Trigonal Ti4V2C3 from first principles

Ti4V2C3 was modelled from Nb4V2C3 (P31m; itself made from Nb2C by substitution) by replacing Nb by Ti.

Our DFT code relaxed the cell in r2SCAN, with our DFT code's soft PAW datasets, plane waves to 500 eV, Gaussian smearing of 0.1 eV. A copy was also relaxed with the hybrid HSE06 (our DFT code), PBEsol (our DFT code) and the machine-learned potential SevenNet-l3i5.

Computing times, on virtual CPUs of a shared AMD EPYC server
Method | k-points | One run
r2SCAN (our DFT code) | 7×7×6 | 53 s on 1 CPU
PBEsol (our DFT code) | 7×7×6 | 29 s on 1 CPU
SCAN (VASP) | 7×7×6 | not given
mBEEF (VASP) | 7×7×6 | not given
HSE06 (our DFT code) | 7×7×6 | 68 s on 4 CPUs
HISS (our DFT code) | 7×7×6 | 86 s on 4 CPUs
SevenNet-l3i5 | n/a | under 1 s on 1 CPU
One run is the wall time to compute the 9-atom cell from scratch, at fixed geometry with those k-points, plus any analysis of its bands, orbitals and charges, which differs between methods.

The formation energy's elemental references include diamond-cubic C. HSE06 tends to make a metal's bands too wide and its moments too large, so a GGA is often nearer to measurement. The density of states is a broadened average over interpolated bands, and can be 20% or more from the value at the Fermi level itself.

The crystal is trigonal (P31m). Its primitive cell in POSCAR format:
Ti4V2C3
1.0
5.1785 0 0
-2.5892 4.4847 0
0 0 4.7511
C V Ti
3 2 4
Direct
0.3386 0 0.0083
0.6614 0.6614 0.0083
0 0.3386 0.0083
0.6667 0.3333 0.2377
0.3333 0.6667 0.2377
0.663 0 0.7494
0 0.663 0.7494
0 0 0.2516
0.337 0.337 0.7494

Formation energy (eV/atom): r2SCAN gives −0.665, HSE06 gives −0.673, PBEsol gives −0.595, SevenNet-l3i5 gives −0.666
Volume per atom (Å³): r2SCAN gives 12.26, HSE06 gives 12.02, PBEsol gives 11.96, SevenNet-l3i5 gives 12.43
Density of states at E_F (states/eV per atom): r2SCAN gives 1.03, HSE06 gives 0.79, PBEsol gives 1.07
Highest phonon at Γ (cm⁻¹): HSE06 gives 696, PBEsol gives 682, SevenNet-l3i5 gives 681

It has no band gap in r2SCAN, and the states at the Fermi level are mainly Ti d and V d. It has none in HSE06 or HISS either.

At 0 K, PBEsol finds it unstable against strain.